Relaxed structures: Ga4TeSe2S

The S and Se atoms of Ga4TeSe2S were arranged in different patterns on the sites that they share. All patterns used one cell of 16 atoms with 6 of these sites, and the atoms and the lattice relaxed.

Ga4TeSe2S (P3m1), P3m1 order with 25% unlike pairs, relaxed in PBE+D3(BJ) (GPAW):
{"group": "P3m1", "cell": {"a": 3.816, "c": 15.976}, "sites": [["Ga", "1a", 0, 0, 0.6673], ["Ga", "1a", 0, 0, 0.8208], ["Ga", "1c", "2/3", "1/3", 0.1854], ["Ga", "1c", "2/3", "1/3", 0.3386], ["S", "1a", 0, 0, 0.4011], ["Se", "1c", "2/3", "1/3", 0.5947], ["Se", "1c", "2/3", "1/3", 0.8943], ["Te", "1a", 0, 0, 0.0977]]}

Ga4TeSe2S (P3m1), P3m1 order with 12% unlike pairs, relaxed in PBE+D3(BJ) (GPAW):
{"group": "P3m1", "cell": {"a": 3.816, "c": 31.97}, "sites": [["Ga", "1a", 0, 0, 0.3352], ["Ga", "1a", 0, 0, 0.412], ["Ga", "1a", 0, 0, 0.8355], ["Ga", "1a", 0, 0, 0.9123], ["Ga", "1c", "2/3", "1/3", 0.0944], ["Ga", "1c", "2/3", "1/3", 0.171], ["Ga", "1c", "2/3", "1/3", 0.5877], ["Ga", "1c", "2/3", "1/3", 0.6641], ["S", "1a", 0, 0, 0.2022], ["S", "1c", "2/3", "1/3", 0.4433], ["Se", "1a", 0, 0, 0.7008], ["Se", "1c", "2/3", "1/3", 0.2989], ["Se", "1c", "2/3", "1/3", 0.7992], ["Se", "1c", "2/3", "1/3", 0.949], ["Te", "1a", 0, 0, 0.0506], ["Te", "1a", 0, 0, 0.5439]]}

Ga4TeSe2S (P3m1), P3m1 order with 0% unlike pairs, relaxed in PBE+D3(BJ) (GPAW):
{"group": "P3m1", "cell": {"a": 3.816, "c": 15.991}, "sites": [["Ga", "1a", 0, 0, 0.1723], ["Ga", "1a", 0, 0, 0.326], ["Ga", "1c", "2/3", "1/3", 0.6684], ["Ga", "1c", "2/3", "1/3", 0.8211], ["S", "1c", "2/3", "1/3", 0.1098], ["Se", "1a", 0, 0, 0.5951], ["Se", "1c", "2/3", "1/3", 0.3986], ["Te", "1a", 0, 0, 0.9087]]}
